Relaxed structures: Zr2Ti3N5

Films of Zr2Ti3N5 with (010) faces were cut to different thicknesses. Each has the bulk's composition, and bare surfaces. The in-plane lattice was held at the bulk's, and all atoms relaxed.

The (010) surface of Zr2Ti3N5 (Immm), 4.4 Å film, relaxed in r2SCAN:
20
Lattice="15.5105 0 0 0 3.1043 0 0 0 15.1885" pbc="T T F"
N 0 0 6.236
Zr 1.631 1.552 6.333
Zr 13.88 1.552 6.333
N 3.279 0 6.433
N 12.231 0 6.433
N 6.255 0 6.707
N 9.256 0 6.707
Ti 4.728 1.552 6.709
Ti 10.782 1.552 6.709
Ti 7.755 1.552 6.853
Ti 0 0 8.335
Ti 3.027 0 8.479
Ti 12.484 0 8.479
N 1.5 1.552 8.482
N 14.01 1.552 8.482
N 4.476 1.552 8.755
N 11.034 1.552 8.755
Zr 6.124 0 8.856
Zr 9.386 0 8.856
N 7.755 1.552 8.952

The (010) surface of Zr2Ti3N5 (Immm), 4.4 Å film, relaxed in PBEsol:
20
Lattice="15.3987 0 0 0 3.0815 0 0 0 15.1885" pbc="T T F"
N 0 0 6.235
Zr 1.62 1.541 6.346
Zr 13.779 1.541 6.346
N 3.258 0 6.433
N 12.14 0 6.433
N 6.21 0 6.698
N 9.188 0 6.698
Ti 4.697 1.541 6.716
Ti 10.701 1.541 6.716
Ti 7.699 1.541 6.861
Ti 0 0 8.327
Ti 3.002 0 8.472
Ti 12.397 0 8.472
N 1.489 1.541 8.49
N 13.91 1.541 8.49
Zr 6.08 0 8.843
Zr 9.319 0 8.843
N 4.441 1.541 8.755
N 10.958 1.541 8.755
N 7.699 1.541 8.953

The (010) surface of Zr2Ti3N5 (Immm), 6.6 Å film, relaxed in r2SCAN:
30
Lattice="15.5105 0 0 0 3.1043 0 0 0 17.3769" pbc="T T F"
N 0 0 6.395
N 6.235 0 6.423
N 9.276 0 6.423
N 3.228 0 6.456
N 12.283 0 6.456
Zr 1.607 1.552 6.583
Ti 7.755 1.552 6.635
Zr 13.904 1.552 6.583
Ti 4.694 1.552 6.668
Ti 10.816 1.552 6.668
Ti 0 0 8.688
Ti 3.147 0 8.688
Zr 6.181 0 8.688
Zr 9.329 0 8.688
Ti 12.364 0 8.688
N 1.564 1.552 8.688
N 4.583 1.552 8.688
N 7.755 1.552 8.688
N 10.927 1.552 8.688
N 13.947 1.552 8.688
Ti 4.694 1.552 10.709
Ti 7.755 1.552 10.742
Ti 10.816 1.552 10.709
Zr 1.607 1.552 10.794
Zr 13.904 1.552 10.794
N 3.228 0 10.921
N 12.283 0 10.921
N 0 0 10.982
N 6.235 0 10.954
N 9.276 0 10.954

The (010) surface of Zr2Ti3N5 (Immm), 6.6 Å film, relaxed in PBEsol:
30
Lattice="15.3987 0 0 0 3.0815 0 0 0 17.3769" pbc="T T F"
N 0 0 6.414
N 6.191 0 6.429
N 9.207 0 6.429
N 3.212 0 6.467
N 12.186 0 6.467
Zr 1.598 1.541 6.595
Zr 13.8 1.541 6.595
Ti 4.664 1.541 6.681
Ti 7.699 1.541 6.651
Ti 10.735 1.541 6.681
Ti 0 0 8.688
Ti 3.117 0 8.688
Zr 6.136 0 8.688
Zr 9.263 0 8.688
Ti 12.282 0 8.688
N 1.55 1.541 8.688
N 4.545 1.541 8.688
N 7.699 1.541 8.688
N 10.854 1.541 8.688
N 13.849 1.541 8.688
Ti 4.664 1.541 10.696
Ti 7.699 1.541 10.726
Ti 10.735 1.541 10.696
Zr 1.598 1.541 10.782
Zr 13.8 1.541 10.782
N 3.212 0 10.91
N 6.191 0 10.948
N 9.207 0 10.948
N 12.186 0 10.91
N 0 0 10.963

The (010) surface of Zr2Ti3N5 (Immm), 8.8 Å film, relaxed in r2SCAN:
40
Lattice="15.5105 0 0 0 3.1043 0 0 0 19.5654" pbc="T T F"
N 0 0 6.336
N 3.26 0 6.461
N 6.246 0 6.528
N 9.265 0 6.528
N 12.251 0 6.461
Zr 1.627 1.552 6.475
Zr 13.884 1.552 6.475
Ti 4.725 1.552 6.689
Ti 7.755 1.552 6.712
Ti 10.786 1.552 6.689
N 1.556 1.552 8.542
N 13.955 1.552 8.542
Ti 0 0 8.614
Ti 3.136 0 8.681
Ti 12.374 0 8.681
N 4.568 1.552 8.707
N 10.942 1.552 8.707
Zr 6.179 0 8.8
Zr 9.332 0 8.8
N 7.755 1.552 8.767
N 0 0 10.799
Zr 1.577 1.552 10.765
Zr 13.934 1.552 10.765
N 3.187 0 10.859
N 12.323 0 10.859
Ti 4.619 1.552 10.885
Ti 10.891 1.552 10.885
N 6.2 0 11.023
N 9.311 0 11.023
Ti 7.755 1.552 10.951
Ti 0 0 12.853
Ti 3.031 0 12.876
Ti 12.48 0 12.876
N 1.51 1.552 13.037
N 14.001 1.552 13.037
Zr 6.129 0 13.091
Zr 9.382 0 13.091
N 4.495 1.552 13.104
N 11.015 1.552 13.104
N 7.755 1.552 13.229

The (010) surface of Zr2Ti3N5 (Immm), 8.8 Å film, relaxed in PBEsol:
40
Lattice="15.3987 0 0 0 3.0815 0 0 0 19.5654" pbc="T T F"
N 0 0 6.357
N 3.242 0 6.479
N 6.203 0 6.542
N 9.196 0 6.542
N 12.156 0 6.479
Zr 1.617 1.541 6.494
Zr 13.782 1.541 6.494
Ti 4.693 1.541 6.712
Ti 7.699 1.541 6.738
Ti 10.705 1.541 6.712
Ti 0 0 8.617
N 1.542 1.541 8.554
N 13.856 1.541 8.554
Ti 3.108 0 8.685
Ti 12.291 0 8.685
N 4.529 1.541 8.719
N 10.87 1.541 8.719
Zr 6.132 0 8.806
Zr 9.267 0 8.806
N 7.699 1.541 8.782
N 0 0 10.783
N 3.17 0 10.846
N 12.228 0 10.846
Zr 1.568 1.541 10.759
Zr 13.831 1.541 10.759
Ti 4.591 1.541 10.88
Ti 7.699 1.541 10.949
Ti 10.807 1.541 10.88
N 6.157 0 11.012
N 9.242 0 11.012
Ti 0 0 12.827
Ti 3.006 0 12.853
Ti 12.393 0 12.853
N 1.497 1.541 13.024
N 13.902 1.541 13.024
Zr 6.083 0 13.071
Zr 9.316 0 13.071
N 4.457 1.541 13.086
N 10.942 1.541 13.086
N 7.699 1.541 13.209
